Relaxed structures: LaYO2Te

Biaxial strain was applied to LaYO2Te in the (001) plane. Positive strain is tensile. The atoms and the rest of the lattice relaxed, so that the only stress is the imposed one.

LaYO2Te (I4mm), relaxed in r2SCAN+rVV10:
{"group": "I4mm", "cell": {"a": 4.01, "c": 12.761}, "sites": [["La", "2a", 0, 0, 0.9989], ["O", "4b", 0, 0.5, 0.0972], ["Te", "2a", 0, 0, 0.3363], ["Y", "2a", 0, 0, 0.6777]]}

LaYO2Te (I4mm), -0.8% biaxial strain in the (001) plane, relaxed in HSE06:
{"group": "I4mm", "cell": {"a": 3.98, "c": 12.902}, "sites": [["La", "2a", 0, 0, 0.9993], ["O", "4b", 0, 0.5, 0.0971], ["Te", "2a", 0, 0, 0.3365], ["Y", "2a", 0, 0, 0.6774]]}

LaYO2Te (I4mm), -0.8% biaxial strain in the (001) plane, relaxed in PBEsol:
{"group": "I4mm", "cell": {"a": 3.951, "c": 12.739}, "sites": [["La", "2a", 0, 0, 0.9982], ["O", "4b", 0, 0.5, 0.0971], ["Te", "2a", 0, 0, 0.3359], ["Y", "2a", 0, 0, 0.679]]}

LaYO2Te (I4mm), -0.8% biaxial strain in the (001) plane, relaxed in r2SCAN:
{"group": "I4mm", "cell": {"a": 3.992, "c": 12.918}, "sites": [["La", "2a", 0, 0, 0.9989], ["O", "4b", 0, 0.5, 0.0972], ["Te", "2a", 0, 0, 0.3361], ["Y", "2a", 0, 0, 0.6779]]}

LaYO2Te (I4mm), -0.8% biaxial strain in the (001) plane, relaxed in r2SCAN+rVV10:
{"group": "I4mm", "cell": {"a": 3.978, "c": 12.834}, "sites": [["La", "2a", 0, 0, 0.9984], ["O", "4b", 0, 0.5, 0.0972], ["Te", "2a", 0, 0, 0.3359], ["Y", "2a", 0, 0, 0.6786]]}

LaYO2Te (I4mm), -1.6% biaxial strain in the (001) plane, relaxed in HSE06:
{"group": "I4mm", "cell": {"a": 3.948, "c": 12.97}, "sites": [["La", "2a", 0, 0, 0.9989], ["O", "4b", 0, 0.5, 0.0971], ["Te", "2a", 0, 0, 0.336], ["Y", "2a", 0, 0, 0.6782]]}

LaYO2Te (I4mm), -1.6% biaxial strain in the (001) plane, relaxed in PBEsol:
{"group": "I4mm", "cell": {"a": 3.919, "c": 12.814}, "sites": [["La", "2a", 0, 0, 0.9977], ["O", "4b", 0, 0.5, 0.0972], ["Te", "2a", 0, 0, 0.3355], ["Y", "2a", 0, 0, 0.6798]]}

LaYO2Te (I4mm), -1.6% biaxial strain in the (001) plane, relaxed in r2SCAN:
{"group": "I4mm", "cell": {"a": 3.96, "c": 12.988}, "sites": [["La", "2a", 0, 0, 0.9985], ["O", "4b", 0, 0.5, 0.0972], ["Te", "2a", 0, 0, 0.3357], ["Y", "2a", 0, 0, 0.6787]]}

LaYO2Te (I4mm), -1.6% biaxial strain in the (001) plane, relaxed in r2SCAN+rVV10:
{"group": "I4mm", "cell": {"a": 3.946, "c": 12.906}, "sites": [["La", "2a", 0, 0, 0.998], ["O", "4b", 0, 0.5, 0.0973], ["Te", "2a", 0, 0, 0.3354], ["Y", "2a", 0, 0, 0.6794]]}

LaYO2Te (I4mm), -2.4% biaxial strain in the (001) plane, relaxed in HSE06:
{"group": "I4mm", "cell": {"a": 3.916, "c": 13.039}, "sites": [["La", "2a", 0, 0, 0.9985], ["O", "4b", 0, 0.5, 0.0971], ["Te", "2a", 0, 0, 0.3356], ["Y", "2a", 0, 0, 0.679]]}

LaYO2Te (I4mm), -2.4% biaxial strain in the (001) plane, relaxed in PBEsol:
{"group": "I4mm", "cell": {"a": 3.887, "c": 12.889}, "sites": [["La", "2a", 0, 0, 0.9973], ["O", "4b", 0, 0.5, 0.0972], ["Te", "2a", 0, 0, 0.3351], ["Y", "2a", 0, 0, 0.6806]]}

LaYO2Te (I4mm), -2.4% biaxial strain in the (001) plane, relaxed in r2SCAN:
{"group": "I4mm", "cell": {"a": 3.928, "c": 13.059}, "sites": [["La", "2a", 0, 0, 0.9981], ["O", "4b", 0, 0.5, 0.0972], ["Te", "2a", 0, 0, 0.3352], ["Y", "2a", 0, 0, 0.6795]]}

LaYO2Te (I4mm), -2.4% biaxial strain in the (001) plane, relaxed in r2SCAN+rVV10:
{"group": "I4mm", "cell": {"a": 3.914, "c": 12.979}, "sites": [["La", "2a", 0, 0, 0.9976], ["O", "4b", 0, 0.5, 0.0973], ["Te", "2a", 0, 0, 0.335], ["Y", "2a", 0, 0, 0.6802]]}

LaYO2Te (I4mm), -2.4% biaxial strain in the (001) plane, other dimensions held, relaxed in HSE06:
{"group": "I4mm", "cell": {"a": 3.916, "c": 12.835}, "sites": [["La", "2a", 0, 0, 0.9978], ["O", "4b", 0, 0.5, 0.0972], ["Te", "2a", 0, 0, 0.3355], ["Y", "2a", 0, 0, 0.6796]]}

LaYO2Te (I4mm), -2.4% biaxial strain in the (001) plane, other dimensions held, relaxed in PBEsol:
{"group": "I4mm", "cell": {"a": 3.887, "c": 12.664}, "sites": [["La", "2a", 0, 0, 0.9965], ["O", "4b", 0, 0.5, 0.0973], ["Te", "2a", 0, 0, 0.335], ["Y", "2a", 0, 0, 0.6812]]}

LaYO2Te (I4mm), -2.4% biaxial strain in the (001) plane, other dimensions held, relaxed in r2SCAN:
{"group": "I4mm", "cell": {"a": 3.928, "c": 12.847}, "sites": [["La", "2a", 0, 0, 0.9974], ["O", "4b", 0, 0.5, 0.0973], ["Te", "2a", 0, 0, 0.3352], ["Y", "2a", 0, 0, 0.6801]]}

LaYO2Te (I4mm), -2.4% biaxial strain in the (001) plane, other dimensions held, relaxed in r2SCAN+rVV10:
{"group": "I4mm", "cell": {"a": 3.914, "c": 12.762}, "sites": [["La", "2a", 0, 0, 0.9968], ["O", "4b", 0, 0.5, 0.0974], ["Te", "2a", 0, 0, 0.335], ["Y", "2a", 0, 0, 0.6808]]}
